Relaxed structures: WMoSSe3

In WMoSSe3, every W atom was replaced by Ti, Nb or Sn. Each began in the structure of WMoSSe3, and the atoms and the lattice relaxed within its symmetry.

TiMoSSe3 (P3m1), relaxed in PBE+D3(BJ) (VASP):
{"group": "P3m1", "cell": {"a": 3.316, "c": 12.375}, "sites": [["Mo", "1c", "2/3", "1/3", 0.2426], ["S", "1a", 0, 0, 0.1222], ["Se", "1a", 0, 0, 0.3782], ["Se", "1c", "2/3", "1/3", 0.6188], ["Se", "1c", "2/3", "1/3", 0.8857], ["Ti", "1a", 0, 0, 0.7526]]}

SnMoSSe3 (P3m1), relaxed in PBE+D3(BJ) (VASP) (doubtful):
{"group": "P3m1", "cell": {"a": 3.45, "c": 12.489}, "sites": [["Mo", "1c", "2/3", "1/3", 0.2429], ["S", "1a", 0, 0, 0.1264], ["Se", "1a", 0, 0, 0.3739], ["Se", "1c", "2/3", "1/3", 0.6059], ["Se", "1c", "2/3", "1/3", 0.8983], ["Sn", "1a", 0, 0, 0.7525]]}

TiMoSSe3 (P3m1), held on the lattice of WMoSSe3, relaxed in PBE+D3(BJ) (VASP):
{"group": "P3m1", "cell": {"a": 3.247, "c": 12.581}, "sites": [["Mo", "1c", "2/3", "1/3", 0.2427], ["S", "1a", 0, 0, 0.1223], ["Se", "1a", 0, 0, 0.3779], ["Se", "1c", "2/3", "1/3", 0.6187], ["Se", "1c", "2/3", "1/3", 0.8858], ["Ti", "1a", 0, 0, 0.7526]]}
